Hexagonal Nb3SnTe6 from first principles

Nb3SnTe6 was built from Nb3SnS6 (P6322) by replacing S by Te.

Method
VASP relaxed the cell in r2SCAN, with PBE PAW potentials (Nb_sv, Sn_d, Te), a 520 eV cutoff, Gaussian smearing of 0.1 eV. That geometry also served for the hybrid HSE06 (VASP). A copy was also relaxed with PBEsol (VASP).

Computing times, on virtual CPUs of a shared Intel Xeon server
Method | k-points | One run
r2SCAN (VASP) | 6×6×2 | not given
r2SCAN (GPAW) | 6×6×2 | 6.2 min on 8 CPUs
PBEsol (VASP) | 6×6×2 | not given
r2SCAN+rVV10 (VASP) | 6×6×2 | not given
HSE06 (VASP) | 6×6×2 | not given
One run is the wall time to compute the 20-atom cell from scratch, at fixed geometry with those k-points, plus any analysis of its bands, orbitals and charges, which differs between methods. HSE06 (VASP) takes its exact exchange from every second k-point along each axis.

HSE06 tends to make a metal's bands too wide and its moments too large, so a GGA is often nearer to measurement. The density of states is a broadened average over interpolated bands, and can be 20% or more from the value at the Fermi level itself.

Structure
The crystal is hexagonal (P6322). Its primitive cell in POSCAR format:
Nb3SnTe6
1.0
6.5116 0 0
-3.2558 5.6392 0
0 0 16.0447
Te Nb Sn
12 6 2
Direct
0.0046 0.3339 0.6111
0.6708 0.0046 0.1111
0.6661 0.6708 0.6111
0.9954 0.6661 0.1111
0.3292 0.9954 0.6111
0.3339 0.3292 0.1111
0.6661 0.9954 0.8889
0.9954 0.3292 0.3889
0.3292 0.3339 0.8889
0.3339 0.0046 0.3889
0.0046 0.6708 0.8889
0.6708 0.6661 0.3889
0 0 0
0 0 0.5
0.3333 0.6667 0.4991
0.6667 0.3333 0.9991
0.3333 0.6667 0.0009
0.6667 0.3333 0.5009
0.3333 0.6667 0.25
0.6667 0.3333 0.75

Properties
Property | r2SCAN | HSE06 | PBEsol
Formation energy (eV/atom) | −0.472 | n/a | −0.423
Volume per atom (Å³) | 29.46 | n/a | 28.21
Density of states within 0.4 eV of E_F (states/eV per atom) | 0.47 | 0.39 | 0.51

It has no band gap in r2SCAN, and the states at the Fermi level are mainly Nb d. It has none in HSE06 either.

Stability
At 0 K, the machine-learned potential MACE-MPA-0 finds no imaginary vibration in a supercell of 80 atoms.